Relaxed structures: Ag3PS4

In Ag3PS4, every S atom was replaced by O, Se or Te. Each began in the structure of Ag3PS4, and the atoms and the lattice relaxed within its symmetry.

Ag3PS4 (P-43m), relaxed in r2SCAN (VASP):
{"group": "P-43m", "cell": {"a": 5.579}, "sites": [["Ag", "3c", 0, 0.5, 0.5], ["P", "1a", 0, 0, 0], ["S", "4e", 0.2131, 0.2131, 0.2131]]}

Ag3PSe4 (P-43m), relaxed in PBEsol (VASP):
{"group": "P-43m", "cell": {"a": 5.796}, "sites": [["Ag", "3c", 0, 0.5, 0.5], ["P", "1a", 0, 0, 0], ["Se", "4e", 0.2257, 0.2257, 0.2257]]}

Ag3PTe4 (P-43m), relaxed in PBEsol (VASP):
{"group": "P-43m", "cell": {"a": 6.184}, "sites": [["Ag", "3c", 0, 0.5, 0.5], ["P", "1a", 0, 0, 0], ["Te", "4e", 0.2395, 0.2395, 0.2395]]}

Ag3PSe4 (P-43m), held on the lattice of Ag3PS4, relaxed in r2SCAN (VASP):
{"group": "P-43m", "cell": {"a": 5.58}, "sites": [["Ag", "3c", 0, 0.5, 0.5], ["P", "1a", 0, 0, 0], ["Se", "4e", 0.2254, 0.2254, 0.2254]]}

Ag3PSe4 (P-43m), held on the lattice of Ag3PS4, relaxed in PBEsol (VASP):
{"group": "P-43m", "cell": {"a": 5.506}, "sites": [["Ag", "3c", 0, 0.5, 0.5], ["P", "1a", 0, 0, 0], ["Se", "4e", 0.2288, 0.2288, 0.2288]]}
